Crystal record: Ni2V2N (P4/mmm)

Ni2V2N was built from Cr2Fe2N (P4/mmm; itself made from Mn4N by substitution) by replacing Cr by Ni, then replacing Fe by V.

Method
The geometry is from PBEsol (420 eV cutoff) under symmetry constraints. Values from the machine-learned potential SevenNet-0 and r2SCAN follow a separate relaxation.

Computing times, on virtual CPUs of a shared Intel Xeon (Granite Rapids) server
Method | k-points | One run
PBEsol | 11×11×11 | 33 s on 1 CPU
r2SCAN | 11×11×11 | 69 s on 1 CPU
SevenNet-0 | n/a | under 1 s on 1 CPU
One run is the wall time to compute the 5-atom cell from scratch, at fixed geometry with those k-points, plus any analysis of its bands, orbitals and charges, which differs between methods.

A machine-learned potential finds that this structure, once disturbed, distorts and gains at least 30 meV per atom. The density of states is a broadened average over interpolated bands, and can be 20% or more from the value at the Fermi level itself. The properties listed below are for a state with no moment on Ni.

Properties
Property | Method and value
Formation energy (eV/atom) | PBEsol gives −0.459, SevenNet-0 gives −0.419, r2SCAN gives −0.411
Volume per atom (Å³) | PBEsol gives 10.75, SevenNet-0 gives 11.05, r2SCAN gives 10.89
Bulk modulus (GPa) | SevenNet-0 gives 221
Density of states at E_F (states/eV per atom) | PBEsol gives 1.09, r2SCAN gives 1.05
Highest phonon at Γ (cm⁻¹) | PBEsol gives 707, SevenNet-0 gives 705

It has no band gap in PBEsol, and the states at the Fermi level are mainly V d and Ni d.

Stability
At 0 K, PBEsol finds no imaginary vibration at the zone centre, though SevenNet-0 finds it unstable, with imaginary vibration in a supercell of 40 atoms (down to 95i cm⁻¹).

Structure
The crystal is tetragonal (P4/mmm). Its primitive cell in fractional coordinates:
a, b, c = 3.825, 3.825, 3.673 Å; α, β, γ = 90°, 90°, 90°
N 0.5 0.5 0.5
Ni 0 0 0
Ni 0.5 0.5 0
V 0.5 0 0.5
V 0 0.5 0.5